Crystal record: Sn2BiSbSeS4 (Cm)

This crystal was built from Sn2BiSbSe5 (Cm; itself made from Ge2Sb2Te5 by substitution) by replacing 80% of the Se by S in an ordered pattern.

Structure relaxed by r2SCAN in the program VASP. Also run on that structure: the hybrid HSE06 (VASP). Relaxed separately: PBEsol (VASP) and the machine-learned potential PET-OMAD-S+D3(BJ).

Computing times, on virtual CPUs of a shared Intel Xeon server
Method | k-points | One run
r2SCAN (VASP) | 5×5×4 | not given
r2SCAN (GPAW) | 5×5×4 | 14 min on 4 CPUs
PBEsol (VASP) | 5×5×4 | not given
r2SCAN-L (VASP) | 5×5×4 | not given
PBE0 (VASP) | 3×3×2 | not given
HSE06 (VASP) | 3×3×2 | not given
PET-OMAD-S+D3(BJ) | n/a | under 1 s on 1 CPU
One run is the wall time to compute the 9-atom cell from scratch, at fixed geometry with those k-points, plus any analysis of its bands, orbitals and charges, which differs between methods.

Spin-orbit coupling is left out of the properties listed below, though the crystal holds Bi and Sb. The formation energy's elemental references include the S8 molecule.

The crystal is monoclinic (Cm). Its primitive cell in POSCAR format:
Sn2BiSbSeS4
1.0
6.5044 -2.8694 -0.018
6.5044 2.8694 -0.018
-6.514 0 6.5901
Se S Sn Sb Bi
1 4 2 1 1
Direct
0.4002 0.4002 0.5931
0.2006 0.2006 0.7868
0.0153 0.0153 0.0132
0.8125 0.8125 0.2373
0.6239 0.6239 0.4085
0.4795 0.4795 0.9895
0.2736 0.2736 0.171
0.8881 0.8881 0.575
0.1062 0.1062 0.4256

Sn has 5 S at 2.55 to 3.39 and 1 Se at 2.99 to 3.04 Å; Bi has 5 S at 2.63 to 3.10 and 1 Se at 2.94 Å; Sb has 4 S at 2.53 to 3.12 and 2 Se at 2.87 Å.

Band gap (eV): r2SCAN gives 0.08, HSE06 gives 0.22, PBEsol gives 0.00
Formation energy (eV/atom): r2SCAN gives −0.342, PBEsol gives −0.352, PET-OMAD-S+D3(BJ) gives −0.451
Volume per atom (Å³): r2SCAN gives 27.26, PBEsol gives 25.79, PET-OMAD-S+D3(BJ) gives 24.41
Bulk modulus (GPa): PET-OMAD-S+D3(BJ) gives 49

At 0 K, PET-OMAD-S+D3(BJ) finds no imaginary vibration in a supercell of 72 atoms.